Relaxed structures: VWRh6

One point defect at a time was put into VWRh6: Rh vacancy (site 1 of 2); N interstitial; C interstitial. The perfect cell has 24 atoms. Its lattice was held, and the atoms relaxed.

A neutral Rh vacancy (site 1 of 2) in VWRh6 (P-6m2), 24-atom cell, relaxed in r2SCAN:
23
Lattice="5.4265 0 4.3114 -2.7132 4.6995 4.3114 -2.7132 -4.6995 4.3114" pbc="T T T"
Rh -0.04 -1.546 2.184
Rh -1.357 0.784 2.156
V -2.688 -4.672 4.318
Rh 1.347 -2.347 4.315
Rh -2.675 -0.017 4.313
V -0.012 -0.035 4.305
Rh 2.723 0 4.32
Rh -1.351 2.341 4.303
Rh 1.356 2.336 4.305
Rh -1.394 -3.892 6.439
W -2.674 -1.586 6.439
Rh -0.046 -1.556 6.439
W 2.749 -1.591 6.495
Rh -1.367 0.783 6.492
Rh 1.338 0.77 6.476
W 0.001 3.132 6.467
Rh 1.391 -2.374 8.621
Rh -2.721 0.007 8.619
V 0.01 -0.006 8.623
Rh 1.369 2.357 8.629
Rh 0.003 -1.544 10.77
Rh -1.361 0.792 10.754
Rh 1.325 0.818 10.807

A neutral Rh vacancy (site 1 of 2) in VWRh6 (P-6m2), 24-atom cell, relaxed in PBEsol:
23
Lattice="5.3991 0 4.2953 -2.6995 4.6758 4.2953 -2.6995 -4.6758 4.2953" pbc="T T T"
Rh -1.348 0.778 2.148
Rh -0.035 -1.543 2.171
V -2.678 -4.652 4.301
Rh 1.337 -2.337 4.299
Rh -2.667 -0.012 4.294
V -0.009 -0.031 4.289
Rh 2.708 0.002 4.306
Rh -1.347 2.329 4.285
Rh 1.35 2.324 4.289
Rh -1.381 -3.874 6.419
W -2.663 -1.575 6.416
Rh -0.039 -1.551 6.42
Rh 1.333 0.768 6.45
W -0.002 3.118 6.443
W 2.731 -1.582 6.47
Rh -1.359 0.778 6.464
Rh 1.376 -2.36 8.592
Rh -2.707 0.011 8.587
V 0.011 -0.006 8.591
Rh 1.362 2.344 8.597
Rh 0.001 -1.538 10.732
Rh -1.353 0.788 10.718
Rh 1.324 0.809 10.761

A neutral N interstitial in VWRh6 (P-6m2), 24-atom cell, relaxed in r2SCAN:
25
Lattice="5.4265 0 4.3114 -2.7132 4.6995 4.3114 -2.7132 -4.6995 4.3114" pbc="T T T"
Rh -1.284 0.736 2.204
Rh 1.421 0.75 2.198
Rh -1.335 -2.486 4.275
V 0.142 0.023 4.324
Rh 1.387 -2.368 4.372
Rh 2.771 -0.034 4.353
Rh -1.331 2.316 4.36
Rh 1.402 2.321 4.353
V -2.65 4.679 4.363
N -1.246 -0.78 5.369
W -2.726 -1.644 6.537
W 2.745 -1.613 6.472
Rh -4.014 0.731 6.496
Rh 1.425 0.792 6.491
Rh -2.655 3.122 6.504
W 0.038 3.092 6.511
Rh 2.764 3.117 6.51
Rh 0.138 -1.583 6.607
Rh -1.264 0.823 6.604
Rh 2.656 -0.019 8.588
Rh 1.392 -2.434 8.682
Rh -2.675 -0.043 8.674
V 0.076 -0.017 8.723
Rh 1.4 2.313 8.668
Rh -1.288 0.747 10.818

A neutral N interstitial in VWRh6 (P-6m2), 24-atom cell, relaxed in PBEsol:
25
Lattice="5.3991 0 4.2953 -2.6995 4.6758 4.2953 -2.6995 -4.6758 4.2953" pbc="T T T"
Rh -1.28 0.734 2.196
Rh 1.413 0.743 2.19
Rh -1.323 -2.471 4.268
V 0.146 0.024 4.308
Rh 2.756 -0.032 4.338
Rh -1.324 2.307 4.345
Rh 1.398 2.307 4.339
V -2.638 4.652 4.346
N -1.238 -0.775 5.34
W -2.71 -1.633 6.514
W 2.735 -1.602 6.452
Rh -3.999 0.731 6.475
Rh 1.417 0.783 6.472
Rh -2.642 3.103 6.481
W 0.041 3.078 6.487
Rh 2.749 3.099 6.487
Rh 0.128 -1.582 6.571
Rh -1.265 0.812 6.57
Rh 1.383 -2.416 8.647
Rh -2.661 -0.039 8.641
Rh 2.647 -0.012 8.566
Rh -1.315 2.313 8.649
Rh 1.396 2.301 8.636
V 0.072 -0.018 8.685
Rh -1.285 0.744 10.778

A neutral C interstitial in VWRh6 (P-6m2), 24-atom cell, relaxed in r2SCAN:
25
Lattice="5.4265 0 4.3114 -2.7132 4.6995 4.3114 -2.7132 -4.6995 4.3114" pbc="T T T"
Rh -0.058 -1.524 2.109
Rh -1.364 -2.309 4.292
Rh 1.299 -2.308 4.265
V -0.068 0.031 4.272
Rh 2.672 0.029 4.271
V 5.352 0.044 4.315
Rh -1.397 2.369 4.275
Rh -1.416 -3.902 6.427
Rh 1.272 -3.893 6.402
Rh -0.044 -1.514 6.431
W 2.681 -1.549 6.393
Rh -1.412 0.826 6.413
Rh 1.286 0.811 6.418
Rh 4.036 0.814 6.411
W -0.036 3.159 6.428
W -2.685 -1.58 6.472
Rh 2.595 3.148 6.5
Rh 1.336 -2.41 8.521
V -0.161 0.097 8.519
Rh 2.744 0.058 8.518
Rh -1.395 -2.344 8.595
Rh -2.77 0.025 8.578
Rh 1.301 2.366 8.598
C 1.242 -0.72 9.599
Rh 1.269 0.877 10.813

A neutral C interstitial in VWRh6 (P-6m2), 24-atom cell, relaxed in PBEsol:
25
Lattice="5.3991 0 4.2953 -2.6995 4.6758 4.2953 -2.6995 -4.6758 4.2953" pbc="T T T"
Rh -0.057 -1.518 2.102
Rh 1.291 -2.299 4.25
Rh -1.361 -2.301 4.272
V -0.065 0.032 4.255
Rh 2.657 0.031 4.256
V 5.328 0.041 4.295
Rh -1.392 2.358 4.26
Rh -1.407 -3.881 6.403
Rh 1.269 -3.872 6.383
W -2.671 -1.573 6.449
Rh -0.045 -1.509 6.406
W 2.664 -1.539 6.372
Rh -1.403 0.821 6.39
Rh 1.281 0.807 6.395
Rh 4.015 0.806 6.389
W -0.039 3.143 6.404
Rh 2.587 3.13 6.469
Rh 1.322 -2.397 8.495
Rh -2.755 0.028 8.547
V -0.164 0.099 8.487
Rh 2.726 0.062 8.491
Rh -1.388 -2.332 8.564
Rh 1.297 2.359 8.564
C 1.238 -0.717 9.562
Rh 1.269 0.87 10.764
